Relaxed structures: Cs4H3Br

In Cs4H3Br, a fraction x of the H atoms was replaced by F. Every composition used one cell of 8 atoms with 3 of these sites, and the atoms and the lattice relaxed.

Cs4H3Br (Pmmm), relaxed in PBEsol (GPAW):
{"group": "Pmmm", "cell": {"a": 4.594, "b": 6.752, "c": 9.36}, "sites": [["Br", "1g", 0, 0.5, 0.5], ["Cs", "1a", 0, 0, 0], ["Cs", "1c", 0, 0, 0.5], ["Cs", "2t", 0.5, 0.5, 0.2184], ["H", "1e", 0, 0.5, 0], ["H", "2s", 0.5, 0, 0.2381]]}

Cs4H3Br (Pmmm), relaxed in LDA (VASP):
{"group": "Pmmm", "cell": {"a": 4.487, "b": 6.606, "c": 9.146}, "sites": [["Br", "1g", 0, 0.5, 0.5], ["Cs", "1a", 0, 0, 0], ["Cs", "1c", 0, 0, 0.5], ["Cs", "2t", 0.5, 0.5, 0.2163], ["H", "1e", 0, 0.5, 0], ["H", "2s", 0.5, 0, 0.2389]]}

Cs4H2FBr (Pmmm), relaxed in PBEsol (GPAW):
{"group": "Pmmm", "cell": {"a": 4.458, "b": 6.702, "c": 9.273}, "sites": [["Br", "1g", 0, 0.5, 0.5], ["Cs", "1a", 0, 0, 0], ["Cs", "1c", 0, 0, 0.5], ["Cs", "2t", 0.5, 0.5, 0.2091], ["F", "1e", 0, 0.5, 0], ["H", "2s", 0.5, 0, 0.2357]]}

Cs4H2FBr (Pmmm), relaxed in r2SCAN (VASP):
{"group": "Pmmm", "cell": {"a": 4.516, "b": 6.798, "c": 9.432}, "sites": [["Br", "1g", 0, 0.5, 0.5], ["Cs", "1a", 0, 0, 0], ["Cs", "1c", 0, 0, 0.5], ["Cs", "2t", 0.5, 0.5, 0.2079], ["F", "1e", 0, 0.5, 0], ["H", "2s", 0.5, 0, 0.2355]]}

Cs4H2FBr (Pmmm), relaxed in LDA (VASP):
{"group": "Pmmm", "cell": {"a": 4.343, "b": 6.543, "c": 9.093}, "sites": [["Br", "1g", 0, 0.5, 0.5], ["Cs", "1a", 0, 0, 0], ["Cs", "1c", 0, 0, 0.5], ["Cs", "2t", 0.5, 0.5, 0.2074], ["F", "1e", 0, 0.5, 0], ["H", "2s", 0.5, 0, 0.2371]]}

Cs4HF2Br (Pmmm), unstable to distortion according to a learned potential, relaxed in PBEsol (GPAW):
{"group": "Pmmm", "cell": {"a": 4.425, "b": 6.584, "c": 9.081}, "sites": [["Br", "1g", 0, 0.5, 0.5], ["Cs", "1a", 0, 0, 0], ["Cs", "1c", 0, 0, 0.5], ["Cs", "2t", 0.5, 0.5, 0.2135], ["F", "2s", 0.5, 0, 0.2331], ["H", "1e", 0, 0.5, 0]]}

Cs4HF2Br (Pmmm), unstable to distortion according to a learned potential, relaxed in r2SCAN (VASP):
{"group": "Pmmm", "cell": {"a": 4.483, "b": 6.665, "c": 9.205}, "sites": [["Br", "1g", 0, 0.5, 0.5], ["Cs", "1a", 0, 0, 0], ["Cs", "1c", 0, 0, 0.5], ["Cs", "2t", 0.5, 0.5, 0.2135], ["F", "2s", 0.5, 0, 0.2334], ["H", "1e", 0, 0.5, 0]]}

Cs4HF2Br (Pmmm), unstable to distortion according to a learned potential, relaxed in LDA (SIESTA):
{"group": "Pmmm", "cell": {"a": 4.278, "b": 6.398, "c": 8.835}, "sites": [["Br", "1g", 0, 0.5, 0.5], ["Cs", "1a", 0, 0, 0], ["Cs", "1c", 0, 0, 0.5], ["Cs", "2t", 0.5, 0.5, 0.2119], ["F", "2s", 0.5, 0, 0.2344], ["H", "1e", 0, 0.5, 0]]}

Cs4F3Br (Pmmm), unstable to distortion according to a learned potential, relaxed in PBEsol (GPAW):
{"group": "Pmmm", "cell": {"a": 4.342, "b": 6.563, "c": 9.046}, "sites": [["Br", "1g", 0, 0.5, 0.5], ["Cs", "1a", 0, 0, 0], ["Cs", "1c", 0, 0, 0.5], ["Cs", "2t", 0.5, 0.5, 0.2087], ["F", "1e", 0, 0.5, 0], ["F", "2s", 0.5, 0, 0.232]]}

Cs4F3Br (Pmmm), unstable to distortion according to a learned potential, relaxed in r2SCAN (VASP):
{"group": "Pmmm", "cell": {"a": 4.383, "b": 6.623, "c": 9.175}, "sites": [["Br", "1g", 0, 0.5, 0.5], ["Cs", "1a", 0, 0, 0], ["Cs", "1c", 0, 0, 0.5], ["Cs", "2t", 0.5, 0.5, 0.2078], ["F", "1e", 0, 0.5, 0], ["F", "2s", 0.5, 0, 0.2321]]}

Cs4F3Br (Pmmm), unstable to distortion according to a learned potential, relaxed in LDA (SIESTA):
{"group": "Pmmm", "cell": {"a": 4.195, "b": 6.352, "c": 8.829}, "sites": [["Br", "1g", 0, 0.5, 0.5], ["Cs", "1a", 0, 0, 0], ["Cs", "1c", 0, 0, 0.5], ["Cs", "2t", 0.5, 0.5, 0.2074], ["F", "1e", 0, 0.5, 0], ["F", "2s", 0.5, 0, 0.2331]]}
